Relaxed structures: V3S4

In V3S4, one S atom in 16 (4-fold site) was replaced by C or I. All runs used one cell of 28 atoms, in which the atoms and the lattice relaxed.

C substituting for S (4-fold site) in V3S4 (P63/m), 1 in 16, relaxed in r2SCAN:
28
Lattice="0 0 6.4678 9.0944 0.0863 0 -4.4724 7.75 0" pbc="T T T"
S 6.13 0.423 0.808
V 3.891 1.007 0.808
C 1.979 2.753 0.808
V 6.366 2.935 0.808
V 3.516 4.017 0.808
S 0.015 5.19 0.808
S 5.71 5.161 0.808
V 1.233 3.706 2.288
S -1.053 2.646 2.402
S 4.601 2.633 2.436
S 2.736 5.474 2.434
S -1.616 7.425 2.415
V -1.763 4.863 2.455
V 0.65 6.902 2.463
S 6.194 0.437 4.042
V 3.914 0.918 4.042
S 1.849 2.305 4.042
V 6.418 2.96 4.042
V 3.435 3.984 4.042
S 0.038 5.157 4.042
S 5.677 5.162 4.042
S 4.601 2.633 5.649
V -1.763 4.863 5.63
V 0.65 6.902 5.622
S -1.053 2.646 5.683
S 2.736 5.474 5.651
S -1.616 7.425 5.67
V 1.233 3.706 5.797

C substituting for S (4-fold site) in V3S4 (P63/m), 1 in 16, relaxed in PBEsol:
28
Lattice="0 0 6.3838 8.9631 0.1065 0 -4.3892 7.6039 0" pbc="T T T"
S 5.997 0.451 0.798
V 3.748 1.071 0.798
C 2.04 2.614 0.798
V 6.258 2.88 0.798
V 3.504 3.964 0.798
S 0.023 5.094 0.798
S 5.639 5.102 0.798
V 1.213 3.666 2.243
S -1.016 2.581 2.365
S 4.542 2.604 2.412
V -1.699 4.802 2.431
S 2.713 5.421 2.395
V 0.661 6.73 2.423
S -1.592 7.279 2.39
S 6.097 0.441 3.99
V 3.834 0.947 3.99
S 1.829 2.272 3.99
V 6.318 2.888 3.99
V 3.423 3.93 3.99
S 0.079 5.035 3.99
S 5.6 5.09 3.99
V -1.699 4.802 5.548
S -1.016 2.581 5.615
S 4.542 2.604 5.568
S 2.713 5.421 5.585
V 0.661 6.73 5.557
S -1.592 7.279 5.59
V 1.213 3.666 5.737

C substituting for S (4-fold site) in V3S4 (P63/m), 1 in 16, relaxed in HSE06:
28
Lattice="0 0 6.3455 9.1095 0.0683 0 -4.4949 7.7403 0" pbc="T T T"
S 6.195 0.449 0.793
V 3.948 0.925 0.793
C 1.907 2.757 0.793
V 6.415 2.969 0.793
V 3.463 3.991 0.793
S 5.664 5.148 0.793
S 0.008 5.173 0.793
V 1.277 3.7 2.282
S -1.033 2.647 2.361
S 4.6 2.619 2.382
V -1.814 4.81 2.39
S 2.73 5.478 2.389
V 0.627 6.927 2.379
S -1.634 7.379 2.367
S 6.207 0.443 3.966
V 3.943 0.874 3.966
S 1.859 2.24 3.966
V 6.449 2.984 3.966
V 3.378 3.955 3.966
S 5.648 5.14 3.966
S 0.012 5.151 3.966
S 4.6 2.619 5.55
V -1.814 4.81 5.542
S 2.73 5.478 5.543
S -1.033 2.647 5.571
V 1.277 3.7 5.65
V 0.627 6.927 5.553
S -1.634 7.379 5.565

I substituting for S (4-fold site) in V3S4 (P63/m), 1 in 16, relaxed in r2SCAN:
28
Lattice="0 0 6.4936 9.1561 -0.1512 0 -4.7087 8.0412 0" pbc="T T T"
S 6.335 0.35 0.812
V 4.08 0.759 0.812
I 1.464 1.96 0.812
V 6.314 2.906 0.812
V 3.32 4.022 0.812
S 5.58 5.102 0.812
S -0.051 5.285 0.812
S 4.506 2.573 2.412
V -1.931 5.053 2.422
S 2.682 5.581 2.428
V 0.583 7.071 2.386
S -1.674 7.536 2.442
S -1.225 2.866 2.477
V 1.114 3.904 2.6
S 6.244 0.346 4.058
V 3.997 0.842 4.058
S 1.782 2.28 4.058
V 6.281 2.908 4.058
V 3.286 4.045 4.058
S 5.59 5.115 4.058
S -0.067 5.374 4.058
V 1.114 3.904 5.517
S -1.225 2.866 5.64
S 4.506 2.573 5.705
V -1.931 5.053 5.695
S 2.682 5.581 5.689
V 0.583 7.071 5.73
S -1.674 7.536 5.675

I substituting for S (4-fold site) in V3S4 (P63/m), 1 in 16, relaxed in PBEsol:
28
Lattice="0 0 6.4242 9.0104 -0.1165 0 -4.6059 7.8819 0" pbc="T T T"
S 6.221 0.356 0.803
V 3.995 0.811 0.803
I 1.446 1.933 0.803
V 6.202 2.83 0.803
V 3.335 3.952 0.803
S 5.508 5.026 0.803
S -0.025 5.176 0.803
S 4.445 2.551 2.386
V -1.85 4.98 2.395
S 2.661 5.501 2.406
V 0.612 6.894 2.381
S -1.633 7.405 2.414
S -1.184 2.787 2.451
V 1.057 3.865 2.556
S 6.144 0.367 4.015
V 3.91 0.888 4.015
S 1.772 2.261 4.015
V 6.166 2.84 4.015
V 3.314 3.981 4.015
S 5.521 5.05 4.015
S -0.066 5.28 4.015
V 1.057 3.865 5.474
S 4.445 2.551 5.644
S -1.184 2.787 5.579
V -1.85 4.98 5.635
S 2.661 5.501 5.624
V 0.612 6.894 5.649
S -1.633 7.405 5.616
